Relaxed structures: AgCu2Sn

The amount of Fe in AgCu2Sn was varied, by putting it in place of one Cu atom (next to 2 Ag, 6 Cu and 4 Sn) in cells of 32, 16 and 8 atoms. In each cell the atoms and the lattice relaxed.

AgCu2Sn (P21/m), relaxed in r2SCAN+rVV10 (our DFT code):
{"group": "P2_1/m", "cell": {"a": 4.868, "b": 4.405, "c": 5.757, "beta": 91.54}, "sites": [["Ag", "2e", 0.181, 0.25, 0.0028], ["Cu", "2e", 0.143, 0.25, 0.5051], ["Cu", "2e", 0.3056, 0.75, 0.7423], ["Sn", "2e", 0.3437, 0.75, 0.2802]]}

AgCu2Sn (P21/m), relaxed in PBE (CP2K):
{"group": "P2_1/m", "cell": {"a": 5.088, "b": 4.494, "c": 5.795, "beta": 92.33}, "sites": [["Ag", "2e", 0.1744, 0.25, 0.0064], ["Cu", "2e", 0.135, 0.25, 0.5103], ["Cu", "2e", 0.2953, 0.75, 0.7483], ["Sn", "2e", 0.355, 0.75, 0.2796]]}

Fe substituting for Cu (next to 2 Ag, 6 Cu and 4 Sn) in AgCu2Sn (P21/m), 6.25% Fe, spin-polarized, relaxed in LDA (our DFT code):
32
Lattice="-4.7489 4.3476 5.5412 4.7489 4.3476 -5.5412 -4.9218 4.3476 -5.6948" pbc="T T T"
Fe -0.877 7.608 -8.431
Sn -3.224 7.608 -7.237
Cu -1.528 5.434 -7.04
Cu -1.528 9.783 -7.04
Ag -4.084 5.453 -5.724
Ag -4.084 9.764 -5.724
Ag 0.809 5.442 -5.606
Ag -0.919 7.608 -5.584
Cu -3.446 7.608 -4.253
Cu 1.426 3.261 -4.142
Sn -1.749 5.433 -4.086
Sn -1.749 9.784 -4.086
Sn 3.111 5.404 -3.975
Cu -4.183 5.443 -2.923
Cu -5.565 7.608 -2.869
Cu -4.183 9.774 -2.923
Cu -0.712 3.261 -2.753
Cu 0.626 5.443 -2.825
Cu -0.715 7.608 -2.791
Sn -3.241 3.261 -1.679
Sn -7.986 7.608 -1.679
Sn -3.189 7.608 -1.623
Cu -1.517 5.416 -1.472
Cu -1.517 9.8 -1.472
Ag -3.94 5.427 -0.065
Ag -0.924 3.261 0.014
Ag -5.677 7.608 -0.038
Ag -0.873 7.608 -0.043
Cu -8.241 7.608 1.252
Cu -3.311 3.261 1.418
Sn -1.638 5.465 1.567
Cu -4.123 5.426 2.716

Fe substituting for Cu (next to 2 Ag, 6 Cu and 4 Sn) in AgCu2Sn (P21/m), 6.25% Fe, spin-polarized, relaxed in r2SCAN+rVV10 (our DFT code) (doubtful):
32
Lattice="-4.7973 4.406 5.6814 4.7973 4.406 -5.6814 -4.9584 4.406 -5.8272" pbc="T T T"
Fe -0.896 7.711 -8.691
Sn -3.293 7.711 -7.388
Cu -1.583 9.919 -7.258
Ag -4.087 5.502 -5.822
Ag -4.087 9.919 -5.822
Ag 0.801 5.506 -5.743
Ag -0.943 7.711 -5.733
Cu -3.482 3.305 -4.318
Cu -3.434 7.711 -4.321
Cu 1.458 3.305 -4.225
Sn -1.732 5.504 -4.165
Sn -1.732 9.917 -4.165
Sn 3.15 5.512 -4.105
Cu -4.211 5.519 -2.961
Cu -4.211 9.902 -2.961
Cu 0.661 5.51 -2.882
Cu -5.608 7.711 -2.932
Cu -0.73 7.711 -2.865
Cu -0.728 3.305 -2.845
Sn -3.241 3.305 -1.679
Sn -8.082 7.711 -1.731
Sn -3.228 7.711 -1.659
Cu -6.38 9.908 -1.576
Cu -1.534 5.495 -1.517
Cu -1.534 9.926 -1.517
Ag -3.996 5.509 -0.061
Ag -5.755 7.711 -0.05
Ag -0.883 7.711 -0.061
Ag -0.888 3.305 -0.007
Cu -3.345 3.305 1.451
Sn -1.648 5.504 1.576
Cu -4.136 5.505 2.799

Fe substituting for Cu (next to 2 Ag, 6 Cu and 4 Sn) in AgCu2Sn (P21/m), 12.5% Fe, spin-polarized, relaxed in LDA (our DFT code):
16
Lattice="4.8073 -4.36 0.0657 -4.8073 -4.36 -0.0657 -0.0732 -4.36 -5.6197" pbc="T T T"
Ag -0.937 -9.81 -5.533
Cu 1.422 -9.81 -4.163
Cu 1.401 -5.45 -4.159
Sn -1.7 -7.576 -4.07
Sn 3.108 -7.684 -4.005
Cu -0.736 -9.81 -2.79
Cu 0.651 -7.639 -2.829
Fe -0.773 -5.45 -2.817
Cu 0.651 -3.261 -2.829
Sn -3.122 -5.45 -1.628
Sn 1.582 -5.45 -1.556
Cu -1.468 -7.607 -1.441
Cu -1.468 -3.293 -1.441
Ag -0.858 -1.09 -0.075
Ag 0.867 -7.639 -0.002
Ag 0.867 -3.261 -0.002

Fe substituting for Cu (next to 2 Ag, 6 Cu and 4 Sn) in AgCu2Sn (P21/m), 12.5% Fe, spin-polarized, relaxed in r2SCAN+rVV10 (our DFT code) (doubtful):
16
Lattice="4.8288 -4.4269 0.063 -4.8288 -4.4269 -0.063 -0.0678 -4.4269 -5.798" pbc="T T T"
Ag 0.811 -12.19 -5.781
Ag 0.811 -7.731 -5.781
Ag -0.931 -9.961 -5.745
Cu 1.453 -9.961 -4.269
Sn -1.682 -7.739 -4.207
Cu 1.431 -5.534 -4.243
Sn 3.147 -7.755 -4.144
Fe -0.797 -5.534 -2.971
Cu -0.738 -9.961 -2.874
Cu 0.682 -7.762 -2.891
Cu 0.682 -3.305 -2.891
Sn -3.17 -5.534 -1.662
Sn 1.589 -5.534 -1.589
Cu -1.506 -7.736 -1.529
Cu -1.506 -3.331 -1.529
Ag -0.884 -1.107 -0.076

Fe substituting for Cu (next to 2 Ag, 6 Cu and 4 Sn) in AgCu2Sn (P21/m), 25% Fe, spin-polarized, relaxed in LDA (our DFT code):
8
Lattice="0 4.3125 0 4.772 0 0.0547 -0.059 0 -5.7024" pbc="T T T"
Ag 3.844 3.234 -5.628
Cu 1.391 3.234 -4.216
Sn 3.101 1.078 -4.043
Cu 0.656 1.078 -2.902
Fe 4.009 3.234 -2.755
Sn 1.624 3.234 -1.628
Cu 3.346 1.078 -1.41
Ag 0.883 1.078 -0.009

Fe substituting for Cu (next to 2 Ag, 6 Cu and 4 Sn) in AgCu2Sn (P21/m), 25% Fe, spin-polarized, relaxed in r2SCAN+rVV10 (our DFT code) (doubtful):
8
Lattice="0 4.3923 0 4.8064 0 0.0883 -0.0973 0 -5.9068" pbc="T T T"
Ag 0.802 1.098 -5.859
Cu 1.389 3.294 -4.287
Sn 3.127 1.098 -4.211
Cu 0.679 1.098 -2.928
Fe 3.99 3.294 -2.92
Sn 1.609 3.294 -1.616
Cu 3.313 1.098 -1.501
Ag 3.927 3.294 0.05
